Relaxed structures: HfNiGe2Si2

In HfNiGe2Si2 at 5 GPa, every Ni atom was replaced by Co, Pd or Ir. Each began in the structure of HfNiGe2Si2, and the atoms and the lattice relaxed at 5 GPa within its symmetry.

HfNiGe2Si2 (C2), at 5 GPa, relaxed in LDA (SIESTA):
{"group": "C2", "cell": {"a": 4.857, "b": 8.009, "c": 5.036, "beta": 118.77}, "sites": [["Ge", "2a", 0, 0.8333, 0], ["Ge", "2b", 0, 0.9231, 0.5], ["Hf", "2a", 0, 0.5001, 0], ["Ni", "2b", 0, 0.244, 0.5], ["Si", "2a", 0, 0.1637, 0], ["Si", "2b", 0, 0.5859, 0.5]]}

HfCoGe2Si2 (C2), at 5 GPa, relaxed in PBEsol (VASP):
{"group": "C2", "cell": {"a": 4.736, "b": 8.163, "c": 5.019, "beta": 117.89}, "sites": [["Co", "2b", 0, 0.2372, 0.5], ["Ge", "2a", 0, 0.8297, 0], ["Ge", "2b", 0, 0.9207, 0.5], ["Hf", "2a", 0, 0.4991, 0], ["Si", "2a", 0, 0.1653, 0], ["Si", "2b", 0, 0.598, 0.5]]}

HfCoGe2Si2 (C2), at 5 GPa, relaxed in LDA (SIESTA):
{"group": "C2", "cell": {"a": 4.7, "b": 8.128, "c": 4.973, "beta": 117.82}, "sites": [["Co", "2b", 0, 0.2359, 0.5], ["Ge", "2a", 0, 0.8291, 0], ["Ge", "2b", 0, 0.9219, 0.5], ["Hf", "2a", 0, 0.4989, 0], ["Si", "2a", 0, 0.1652, 0], ["Si", "2b", 0, 0.599, 0.5]]}

HfPdGe2Si2 (C2), at 5 GPa, relaxed in PBEsol (VASP):
{"group": "C2", "cell": {"a": 4.967, "b": 8.08, "c": 5.212, "beta": 118.21}, "sites": [["Ge", "2a", 0, 0.161, 0], ["Ge", "2b", 0, 0.5838, 0.5], ["Hf", "2a", 0, 0.4984, 0], ["Pd", "2b", 0, 0.2515, 0.5], ["Si", "2a", 0, 0.8383, 0], ["Si", "2b", 0, 0.9171, 0.5]]}

HfPdGe2Si2 (C2), at 5 GPa, relaxed in LDA (SIESTA):
{"group": "C2", "cell": {"a": 4.949, "b": 8.051, "c": 5.182, "beta": 118.31}, "sites": [["Ge", "2a", 0, 0.1613, 0], ["Ge", "2b", 0, 0.5827, 0.5], ["Hf", "2a", 0, 0.4984, 0], ["Pd", "2b", 0, 0.2518, 0.5], ["Si", "2a", 0, 0.8382, 0], ["Si", "2b", 0, 0.9177, 0.5]]}

HfIrGe2Si2 (C2), at 5 GPa, relaxed in PBEsol (VASP):
{"group": "C2", "cell": {"a": 4.761, "b": 8.074, "c": 5.199, "beta": 116.83}, "sites": [["Ge", "2a", 0, 0.8351, 0], ["Ge", "2b", 0, 0.9168, 0.5], ["Hf", "2a", 0, 0.5011, 0], ["Ir", "2b", 0, 0.2454, 0.5], ["Si", "2a", 0, 0.1659, 0], ["Si", "2b", 0, 0.5858, 0.5]]}

HfIrGe2Si2 (C2), at 5 GPa, relaxed in r2SCAN (VASP):
{"group": "C2", "cell": {"a": 4.765, "b": 8.118, "c": 5.218, "beta": 116.72}, "sites": [["Ge", "2a", 0, 0.835, 0], ["Ge", "2b", 0, 0.9168, 0.5], ["Hf", "2a", 0, 0.5011, 0], ["Ir", "2b", 0, 0.2441, 0.5], ["Si", "2a", 0, 0.166, 0], ["Si", "2b", 0, 0.5871, 0.5]]}

HfIrGe2Si2 (C2), at 5 GPa, relaxed in LDA (SIESTA):
{"group": "C2", "cell": {"a": 4.741, "b": 8.03, "c": 5.162, "beta": 116.76}, "sites": [["Ge", "2a", 0, 0.8355, 0], ["Ge", "2b", 0, 0.9168, 0.5], ["Hf", "2a", 0, 0.5014, 0], ["Ir", "2b", 0, 0.2455, 0.5], ["Si", "2a", 0, 0.1658, 0], ["Si", "2b", 0, 0.5849, 0.5]]}
